Au2SnTe3 (Imm2)

Au2SnTe3 was derived from Au2SnSe3 (Imm2; itself made from Cu2GeSe3 by substitution) by replacing Se by Te.

PBEsol: plane-wave DFT (VASP), gave the structure
PET-MAD-S 1.6: machine-learned potential, relaxed for itself

Computing times, on virtual CPUs of a shared server
Method | k-points | One run
PBEsol (VASP) | 9×9×9 | 4.4 min on 2 CPUs
PET-MAD-S 1.6 | n/a | under 1 s on 1 CPU
One run is the wall time to compute the 6-atom cell from scratch, at fixed geometry with those k-points, plus any analysis of its bands, orbitals and charges, which differs between methods.

The density of states is a broadened average over interpolated bands, and can be 20% or more from the value at the Fermi level itself.

Orthorhombic, Imm2 (No. 44), with a = 4.554 Å, b = 13.398 Å, c = 6.265 Å
Te 4d (0, 0.3240, 0.010), 2a (0, 0, 0.981)
Sn 2b (1/2, 0, 0.265)
Au 4d (0, 0.1673, 0.736)

Formation energy (eV/atom): PBEsol gives −0.043, PET-MAD-S 1.6 gives −0.081
Volume per atom (Å³): PBEsol gives 31.86, PET-MAD-S 1.6 gives 32.59
Bulk modulus (GPa): PET-MAD-S 1.6 gives 49
Density of states at E_F (states/eV per atom): PBEsol gives 0.25

It has no band gap in PBEsol.

At 0 K, PET-MAD-S 1.6 finds no imaginary vibration in a supercell of 48 atoms.